Relaxed structures: VGe2

Films of VGe2 with (11-20) faces were cut to different thicknesses. Each has the bulk's composition, and bare surfaces. The in-plane lattice was held at the bulk's, and all atoms relaxed.

The (11-20) surface of VGe2 (P6222), 4.0 Å film, relaxed in r2SCAN:
15
Lattice="6.5623 0 0 0 8.2759 0 0 0 15.3794" pbc="T T F"
Ge 6.466 0.577 6.403
Ge 6.412 3.631 6.438
Ge 2.338 4.645 6.438
Ge 2.284 7.699 6.403
V 1.911 2.074 6.87
V 0.276 6.202 6.87
V 4.375 0 7.69
Ge 4.375 2.425 7.69
Ge 4.375 5.851 7.69
V 0.276 2.074 8.51
V 1.911 6.202 8.51
Ge 2.338 3.631 8.941
Ge 6.412 4.645 8.941
Ge 2.284 0.577 8.976
Ge 6.466 7.699 8.976

The (11-20) surface of VGe2 (P6222), 4.0 Å film, relaxed in PBEsol:
15
Lattice="6.5446 0 0 0 8.2289 0 0 0 15.3794" pbc="T T F"
Ge 6.438 0.575 6.408
Ge 6.396 3.615 6.434
Ge 2.33 4.614 6.434
Ge 2.288 7.654 6.408
V 1.906 2.059 6.878
V 0.275 6.17 6.878
V 4.363 0 7.69
Ge 4.363 2.429 7.69
Ge 4.363 5.8 7.69
V 0.275 2.059 8.501
V 1.906 6.17 8.501
Ge 2.33 3.615 8.945
Ge 6.396 4.614 8.945
Ge 2.288 0.575 8.971
Ge 6.438 7.654 8.971

The (11-20) surface of VGe2 (P6222), 4.0 Å film, relaxed in r2SCAN+D3(BJ)-ATM:
15
Lattice="6.5431 0 0 0 8.2391 0 0 0 15.3794" pbc="T T F"
Ge 6.445 0.577 6.4
Ge 6.391 3.616 6.435
Ge 2.333 4.624 6.435
Ge 2.279 7.662 6.4
V 1.91 2.064 6.869
V 0.271 6.175 6.869
V 4.362 0 7.69
Ge 4.362 2.421 7.69
Ge 4.362 5.818 7.69
V 0.271 2.064 8.511
V 1.91 6.175 8.511
Ge 2.333 3.616 8.944
Ge 6.391 4.624 8.944
Ge 2.279 0.577 8.98
Ge 6.445 7.662 8.98

The (11-20) surface of VGe2 (P6222), 6.3 Å film, relaxed in r2SCAN:
24
Lattice="6.5623 0 0 0 8.2759 0 0 0 17.7548" pbc="T T F"
Ge 6.5 3.544 6.412
Ge 2.249 4.732 6.412
Ge 6.489 0.662 6.485
Ge 2.261 7.614 6.485
V 1.982 2.051 6.78
V 0.205 6.225 6.78
Ge 4.416 2.54 7.557
Ge 4.333 5.736 7.557
V 4.375 0 7.78
Ge 2.243 3.543 8.807
Ge 6.506 4.733 8.807
Ge 2.243 0.595 8.948
V 0.155 2.069 8.877
V 2.033 6.207 8.877
Ge 6.506 7.681 8.948
V 4.375 4.138 9.975
Ge 4.416 1.598 10.198
Ge 4.333 6.678 10.198
V 1.982 2.087 10.975
V 0.205 6.189 10.975
Ge 6.5 0.594 11.343
Ge 6.489 3.476 11.27
Ge 2.261 4.8 11.27
Ge 2.249 7.682 11.343

The (11-20) surface of VGe2 (P6222), 6.3 Å film, relaxed in PBEsol:
24
Lattice="6.5446 0 0 0 8.2289 0 0 0 17.7548" pbc="T T F"
Ge 6.492 3.524 6.423
Ge 2.234 4.705 6.423
Ge 6.464 0.672 6.508
Ge 2.262 7.557 6.508
V 1.998 2.029 6.775
V 0.183 6.2 6.775
Ge 4.398 2.553 7.569
Ge 4.328 5.676 7.569
V 4.363 0 7.799
Ge 2.222 3.503 8.817
Ge 6.504 4.726 8.817
Ge 2.222 0.611 8.937
V 0.126 2.057 8.877
V 2.055 6.172 8.877
Ge 6.504 7.618 8.937
V 4.363 4.114 9.955
Ge 4.398 1.561 10.186
Ge 4.328 6.667 10.186
V 1.998 2.085 10.98
V 0.183 6.144 10.98
Ge 6.464 3.443 11.247
Ge 2.262 4.786 11.247
Ge 6.492 0.591 11.332
Ge 2.234 7.638 11.332

The (11-20) surface of VGe2 (P6222), 6.3 Å film, relaxed in r2SCAN+D3(BJ)-ATM:
24
Lattice="6.5431 0 0 0 8.2391 0 0 0 17.7548" pbc="T T F"
Ge 6.482 3.528 6.414
Ge 2.242 4.711 6.414
Ge 6.469 0.662 6.489
Ge 2.255 7.577 6.489
V 1.986 2.041 6.777
V 0.195 6.198 6.777
Ge 4.403 2.537 7.563
Ge 4.321 5.702 7.563
V 4.362 0 7.784
Ge 2.233 3.523 8.808
Ge 6.491 4.716 8.808
Ge 2.233 0.596 8.947
V 0.144 2.06 8.877
V 2.037 6.179 8.877
Ge 6.491 7.643 8.947
V 4.362 4.12 9.97
Ge 4.403 1.583 10.192
Ge 4.321 6.656 10.192
V 1.986 2.078 10.978
V 0.195 6.161 10.978
Ge 6.482 0.591 11.341
Ge 6.469 3.457 11.266
Ge 2.255 4.782 11.266
Ge 2.242 7.648 11.341

The (11-20) surface of VGe2 (P6222), 8.7 Å film, relaxed in r2SCAN:
33
Lattice="6.5623 0 0 0 8.2759 0 0 0 20.1303" pbc="T T F"
Ge 6.484 0.63 6.445
Ge 6.489 3.579 6.374
Ge 2.261 4.697 6.374
Ge 2.265 7.646 6.445
V 1.929 2.061 6.786
V 0.258 6.214 6.786
Ge 4.41 2.51 7.358
Ge 4.34 5.766 7.358
V 4.375 0 7.712
V 0.127 2.061 8.772
Ge 2.262 3.546 8.823
Ge 6.488 4.73 8.823
V 2.06 6.215 8.772
Ge 2.225 0.631 8.909
Ge 6.525 7.645 8.909
Ge 4.375 1.517 10.065
V 4.375 4.138 10.065
Ge 4.375 6.759 10.065
Ge 6.525 0.631 11.221
Ge 2.225 7.645 11.221
Ge 6.488 3.546 11.307
Ge 2.262 4.73 11.307
V 2.06 2.061 11.358
V 0.127 6.215 11.358
V 4.375 0 12.418
Ge 4.34 2.51 12.772
Ge 4.41 5.766 12.772
V 0.258 2.061 13.344
V 1.929 6.214 13.344
Ge 2.265 0.63 13.686
Ge 6.484 7.646 13.686
Ge 2.261 3.579 13.756
Ge 6.489 4.697 13.756

The (11-20) surface of VGe2 (P6222), 8.7 Å film, relaxed in PBEsol:
33
Lattice="6.5446 0 0 0 8.2289 0 0 0 20.1303" pbc="T T F"
Ge 6.498 3.543 6.42
Ge 2.228 4.686 6.42
Ge 6.472 0.659 6.482
Ge 2.254 7.57 6.482
V 1.98 2.043 6.768
V 0.202 6.185 6.768
Ge 4.394 2.549 7.441
Ge 4.332 5.68 7.441
V 4.363 0 7.734
V 0.074 2.051 8.832
Ge 2.232 3.485 8.85
Ge 6.494 4.744 8.85
V 2.108 6.177 8.832
Ge 2.199 0.645 8.901
Ge 6.527 7.584 8.901
Ge 4.363 1.465 10.065
V 4.363 4.114 10.065
Ge 4.363 6.764 10.065
Ge 6.527 0.645 11.229
Ge 2.199 7.584 11.229
V 2.108 2.051 11.299
Ge 6.494 3.485 11.28
Ge 2.232 4.744 11.28
V 0.074 6.177 11.299
V 4.363 0 12.396
Ge 4.332 2.549 12.689
Ge 4.394 5.68 12.689
V 0.202 2.043 13.363
V 1.98 6.185 13.363
Ge 2.254 0.659 13.648
Ge 6.472 7.57 13.648
Ge 2.228 3.543 13.71
Ge 6.498 4.686 13.71

The (11-20) surface of VGe2 (P6222), 8.7 Å film, relaxed in r2SCAN+D3(BJ)-ATM:
33
Lattice="6.5431 0 0 0 8.2391 0 0 0 20.1303" pbc="T T F"
Ge 6.474 3.561 6.39
Ge 2.25 4.678 6.39
Ge 6.466 0.635 6.456
Ge 2.258 7.604 6.456
V 1.94 2.052 6.784
V 0.241 6.188 6.784
Ge 4.397 2.516 7.392
Ge 4.328 5.723 7.392
V 4.362 0 7.724
V 0.111 2.052 8.792
Ge 2.249 3.52 8.833
Ge 6.475 4.719 8.833
V 2.07 6.187 8.792
Ge 2.212 0.632 8.911
Ge 6.512 7.607 8.911
Ge 4.362 1.496 10.065
V 4.362 4.12 10.065
Ge 4.362 6.743 10.065
Ge 6.512 0.632 11.219
Ge 2.212 7.607 11.219
V 2.07 2.052 11.338
Ge 6.475 3.52 11.297
Ge 2.249 4.719 11.297
V 0.111 6.187 11.338
V 4.362 0 12.406
Ge 4.328 2.516 12.739
Ge 4.397 5.723 12.739
V 0.241 2.052 13.346
V 1.94 6.188 13.346
Ge 2.258 0.635 13.674
Ge 2.25 3.561 13.741
Ge 6.474 4.678 13.741
Ge 6.466 7.604 13.674
